Computed properties of ZrSiS4 (Cmmm)

ZrSiS4 was derived from SnSiO4 (P2/m; itself made from SnO2 by substitution) by replacing Sn by Zr, then replacing O by S.

Quantum ESPRESSO relaxed the cell in PBE, with GBRV 1.5 ultrasoft PBE pseudopotentials, cutoffs of 40 Ry for the orbitals and 320 Ry for the density, and Gaussian smearing of 0.1 eV. A copy was also relaxed with the machine-learned potential SevenNet-l3i5.

Computing times, on virtual CPUs of a shared server
Method | k-points | One run
PBE (Quantum ESPRESSO) | 7×7×11 | 1.8 min on 2 CPUs
r2SCAN+rVV10 (VASP) | 7×7×11 | not given
SevenNet-l3i5 | n/a | under 1 s on 1 CPU
One run is the wall time to compute the 6-atom cell from scratch, at fixed geometry with those k-points, plus any analysis of its bands, orbitals and charges, which differs between methods.

A machine-learned potential finds that this structure, once disturbed, distorts and gains at least 8 meV per atom. The density of states is a broadened average over interpolated bands, and can be 20% or more from the value at the Fermi level itself. The formation energy's elemental references include the S8 molecule.

Method | Formation energy (eV/atom) | Volume per atom (Å³) | Density of states at E_F (states/eV per atom) | Highest phonon at Γ (cm⁻¹)
PBE | −0.858 | 20.24 | 0.13 | n/a
SevenNet-l3i5 | −0.818 | 20.56 | n/a | 435

It has no band gap in PBE, and the states at the Fermi level are mainly S p. Local-orbital LDA in the program CP2K disagrees on the formation energy, giving −1.079 eV/atom.

At 0 K, local-orbital LDA in the program CP2K finds it unstable, with imaginary vibration at the zone centre (down to 35i cm⁻¹).

data_ZrSiS4
_symmetry_space_group_name_H-M 'Cmmm'
_symmetry_Int_Tables_number 65
_cell_length_a 8.294
_cell_length_b 8.448
_cell_length_c 3.466
_cell_angle_alpha 90
_cell_angle_beta 90
_cell_angle_gamma 90
loop_
_atom_site_label
_atom_site_fract_x
_atom_site_fract_y
_atom_site_fract_z
S1 0 0.2879 0
S2 0.1808 0 0.5
Si1 0 0 0
Zr1 0 0.5 0.5